Computed properties of Y8FeSb3TeSe3 (C2/m)

Y8FeSb3TeSe3 was modelled from Y8GaSb3Te4 (R-3m) by replacing Ga by Fe, then replacing 75% of the Te by Se in an ordered pattern.

How was it computed?
Structure relaxed by r2SCAN in the program VASP. Also run on that structure: SG4 (VASP). Relaxed separately: PBEsol (VASP) and the machine-learned potential SevenNet-l3i5.

Computing times, on virtual CPUs of a shared Intel Xeon server
Method | k-points | One run
r2SCAN (VASP) | 5×5×5 | 4.6 min on 16 CPUs
PBEsol (VASP) | 5×5×5 | 2.5 min on 16 CPUs
SG4 (VASP) | 5×5×5 | 5.5 min on 6 CPUs
SevenNet-l3i5 | n/a | under 1 s on 1 CPU
One run is the wall time to compute the 16-atom cell from scratch, at fixed geometry with those k-points, plus any analysis of its bands, orbitals and charges, which differs between methods.

The properties listed below are for a state with no moment on Fe. SG4 is a GGA for solids, built on the semiclassical atom's expansion to fourth order. The density of states is a broadened average over interpolated bands, and can be 20% or more from the value at the Fermi level itself.

Where are the atoms?
The crystal is monoclinic (C2/m). Its primitive cell in POSCAR format:
Y8FeSb3TeSe3
1.0
4.2264 2.4396 7.0101
-4.2306 2.4426 7.0116
0.0005 -4.88 7.0101
Fe Y Sb Se Te
1 8 3 3 1
Direct
0 0 0
0.2534 0.2425 0.2534
0.7466 0.7575 0.7466
0.2395 0.7679 0.2395
0.7605 0.2321 0.7605
0.229 0.2182 0.7784
0.771 0.7818 0.2216
0.7784 0.2182 0.229
0.2216 0.7818 0.771
0.5 0.5 0
0 0.5 0.5
0.5 0 0.5
0.5 0.5 0.5
0 0 0.5
0.5 0 0
0 0.5 0

What does the calculation predict?
Property | r2SCAN | PBEsol | SevenNet-l3i5 | SG4
Formation energy (eV/atom) | −1.355 | −1.211 | −1.220 | n/a
Volume per atom (Å³) | 27.13 | 25.93 | 27.86 | n/a
Density of states within 0.4 eV of E_F (states/eV per atom) | 0.50 | 0.54 | n/a | 0.54

It has no band gap in r2SCAN.

What is known of its stability?
At 0 K, SevenNet-l3i5 finds it unstable, with imaginary vibration at the zone centre (down to 34i cm⁻¹). Its r2SCAN energy of mixing from Y8FeSb3Te4 and Y8FeSb3Se4 in the R-3m structure is +22 meV/atom.